Cu2Sn3GeTe6 (C2/m)

Cu2Sn3GeTe6 was derived from Ag2Sn3GeTe6 (C2/m) by replacing Ag by Cu.

How was it computed?
We optimised the atoms and lattice with plane-wave r2SCAN in VASP, keeping the symmetry. We then ran SOGGA (VASP) on the result. For comparison we relaxed it with PBEsol (GPAW) and the machine-learned potential PET-OMAD-S.

Computing times, on virtual CPUs of a shared Intel Xeon server
Method | k-points | One run
r2SCAN (VASP) | 8×4×8 | not given
r2SCAN (GPAW) | 8×4×8 | 18 min on 8 CPUs
PBEsol (GPAW) | 8×4×8 | 6 min on 8 CPUs
SOGGA (VASP) | 8×4×8 | not given
PET-OMAD-S | n/a | under 1 s on 1 CPU
One run is the wall time to compute the 12-atom cell from scratch, at fixed geometry with those k-points, plus any analysis of its bands, orbitals and charges, which differs between methods.

SOGGA is a GGA for solids, which keeps the gradient expansion to second order. The density of states is a broadened average over interpolated bands, and can be 20% or more from the value at the Fermi level itself.

What does the calculation predict?
Property | Method and value
Formation energy (eV/atom) | r2SCAN gives −0.104, PBEsol gives −0.132, PET-OMAD-S gives −0.132
Volume per atom (Å³) | r2SCAN gives 26.61, PBEsol gives 25.49, PET-OMAD-S gives 25.56
Bulk modulus (GPa) | PET-OMAD-S gives 57
Density of states within 0.4 eV of E_F (states/eV per atom) | r2SCAN gives 0.33, PBEsol gives 0.36, SOGGA gives 0.38

It has no band gap in r2SCAN, and the states at the Fermi level are mainly Te p and Cu d.

What is known of its stability?
At 0 K, PET-OMAD-S finds no imaginary vibration in a supercell of 24 atoms.

Where are the atoms?
The crystal is monoclinic (C2/m). Its primitive cell in extended XYZ format, in Å:
12
Lattice="0 4.2276 0 -1.9247 0 8.2331 9.1875 -2.1138 -0.055" pbc="T T T"
Ge -0.962 0 4.117
Cu 5.765 0 1.327
Cu 1.498 2.114 6.851
Sn 0 0 0
Sn 4.883 0 5.476
Sn 2.379 2.114 2.702
Te 1.871 0 4.944
Te 5.392 2.114 3.234
Te 3.082 0 0.536
Te 4.181 2.114 7.642
Te 8.502 0 2.044
Te -1.239 2.114 6.134